Computed properties of Ti4Ag3AuHg8 (I4/mmm)

Ti4Ag3AuHg8 was modelled from TiAuZn2 (P4/mmm) by replacing 75% of the Au by Ag in an ordered pattern, then replacing Zn by Hg.

We optimised the atoms and lattice with plane-wave PBEsol in VASP, keeping the symmetry. We then ran r2SCAN (VASP) and MS0 (VASP) on the result. For comparison we relaxed it with the machine-learned potential MACE-MPA-0.

Computing times, on virtual CPUs of a shared Intel Xeon server
Method | k-points | One run
PBEsol (VASP) | 6×6×6 | 4.1 min on 12 CPUs
r2SCAN (VASP) | 6×6×6 | 11 min on 16 CPUs
MS0 (VASP) | 6×6×6 | 18 min on 16 CPUs
MACE-MPA-0 | n/a | under 1 s on 1 CPU
One run is the wall time to compute the 16-atom cell from scratch, at fixed geometry with those k-points, plus any analysis of its bands, orbitals and charges, which differs between methods.

MS0 is the first meta-GGA “made simple”. The density of states is a broadened average over interpolated bands, and can be 20% or more from the value at the Fermi level itself. Bulk Ti4Ag3AuHg8 was computed with parallel spins. At its relaxed geometry under PBEsol, one antiparallel start ends about 30 meV per magnetic atom higher, and no other order was tried.

Property | Method and value
Formation energy (eV/atom) | PBEsol gives 0.000, MACE-MPA-0 gives 0.069
Spin moment per atom (μB) | PBEsol gives 0.38, r2SCAN gives 0.50, MS0 gives 0.46
Volume per atom (Å³) | PBEsol gives 18.77, MACE-MPA-0 gives 19.77
Bulk modulus (GPa) | MACE-MPA-0 gives 83
Density of states within 0.4 eV of E_F (states/eV per atom) | PBEsol gives 0.85, r2SCAN gives 0.63, MS0 gives 0.60

It has no band gap in PBEsol, and the states at the Fermi level are mainly Ti d.

At 0 K, MACE-MPA-0 finds no imaginary vibration at the zone centre.

The crystal is tetragonal, I4/mmm (No. 139), with a = 8.582 Å, c = 8.156 Å. Its sites are Ti 8h (0.257, 0.257, 0); Hg 16n (0, 0.251, 0.244); Ag 4c (0, 1/2, 0), 2a (0, 0, 0); Au 2b (0, 0, 1/2).